Relaxed structures: Cu3Ge

In Cu3Ge, every Cu atom was replaced by Zn, Pd, Ag or Au. Each began in the structure of Cu3Ge, and the atoms and the lattice relaxed within its symmetry.

Cu3Ge (Pmmn), relaxed in r2SCAN (VASP):
{"group": "Pmmn", "origin": 2, "cell": {"a": 4.182, "b": 5.233, "c": 4.528}, "sites": [["Cu", "2a", 0.25, 0.25, 0.1638], ["Cu", "4e", 0.25, 0.0014, 0.6639], ["Ge", "2b", 0.25, 0.75, 0.1769]]}

Cu3Ge (Pmmn), relaxed in AM05 (Quantum ESPRESSO):
{"group": "Pmmn", "origin": 2, "cell": {"a": 4.152, "b": 5.172, "c": 4.501}, "sites": [["Cu", "2a", 0.25, 0.25, 0.1652], ["Cu", "4e", 0.25, 0.0016, 0.6632], ["Ge", "2b", 0.25, 0.75, 0.1731]]}

Cu3Ge (Pmmn), relaxed in mBEEF (VASP):
{"group": "Pmmn", "origin": 2, "cell": {"a": 4.182, "b": 5.205, "c": 4.503}, "sites": [["Cu", "2a", 0.25, 0.25, 0.1599], ["Cu", "4e", 0.25, 0.0004, 0.6614], ["Ge", "2b", 0.25, 0.75, 0.179]]}

Zn3Ge (Immm), unstable to distortion according to a learned potential, relaxed in r2SCAN (VASP):
{"group": "Immm", "cell": {"a": 4.995, "b": 5.095, "c": 5.096}, "sites": [["Ge", "2b", 0, 0.5, 0.5], ["Zn", "2a", 0, 0, 0], ["Zn", "4f", 0.25, 0.5, 0]]}

Zn3Ge (started in Immm), unstable to distortion according to a learned potential, relaxed in PBEsol (VASP):
{"group": "I4/mmm", "cell": {"a": 5.014, "c": 5.053}, "sites": [["Ge", "2b", 0, 0, 0.5], ["Zn", "2a", 0, 0, 0], ["Zn", "4d", 0, 0.5, 0.25]]}

Pd3Ge (Pmmn), unstable to distortion according to a learned potential, relaxed in r2SCAN (VASP):
{"group": "Pmmn", "origin": 2, "cell": {"a": 4.497, "b": 5.62, "c": 4.684}, "sites": [["Ge", "2b", 0.25, 0.75, 0.2058], ["Pd", "2a", 0.25, 0.25, 0.1854], ["Pd", "4e", 0.25, 0.0005, 0.6916]]}

Pd3Ge (Pmmn), unstable to distortion according to a learned potential, relaxed in PBEsol (VASP):
{"group": "Pmmn", "origin": 2, "cell": {"a": 4.455, "b": 5.577, "c": 4.651}, "sites": [["Ge", "2b", 0.25, 0.75, 0.2009], ["Pd", "2a", 0.25, 0.25, 0.1848], ["Pd", "4e", 0.25, 0.0005, 0.6897]]}

Ag3Ge (Pmmn), relaxed in PBEsol (VASP):
{"group": "Pmmn", "origin": 2, "cell": {"a": 4.666, "b": 5.798, "c": 4.957}, "sites": [["Ag", "2a", 0.25, 0.25, 0.1633], ["Ag", "4e", 0.25, 0.0006, 0.6672], ["Ge", "2b", 0.25, 0.75, 0.1761]]}

Au3Ge (Pmmn), relaxed in AM05 (Quantum ESPRESSO):
{"group": "Pmmn", "origin": 2, "cell": {"a": 4.784, "b": 5.788, "c": 4.954}, "sites": [["Au", "2a", 0.25, 0.25, 0.1654], ["Au", "4e", 0.25, 0.0003, 0.6685], ["Ge", "2b", 0.25, 0.75, 0.1733]]}

Zn3Ge (Pmmn), held on the lattice of Cu3Ge, relaxed in r2SCAN (VASP):
{"group": "Pmmn", "origin": 2, "cell": {"a": 4.182, "b": 5.233, "c": 4.528}, "sites": [["Ge", "2b", 0.25, 0.75, 0.1492], ["Zn", "2a", 0.25, 0.25, 0.1808], ["Zn", "4e", 0.25, 0.0036, 0.6609]]}

Zn3Ge (Pmmn), held on the lattice of Cu3Ge, relaxed in PBEsol (VASP):
{"group": "Pmmn", "origin": 2, "cell": {"a": 4.17, "b": 5.2, "c": 4.52}, "sites": [["Ge", "2b", 0.25, 0.75, 0.1494], ["Zn", "2a", 0.25, 0.25, 0.1819], ["Zn", "4e", 0.25, 0.003, 0.6611]]}
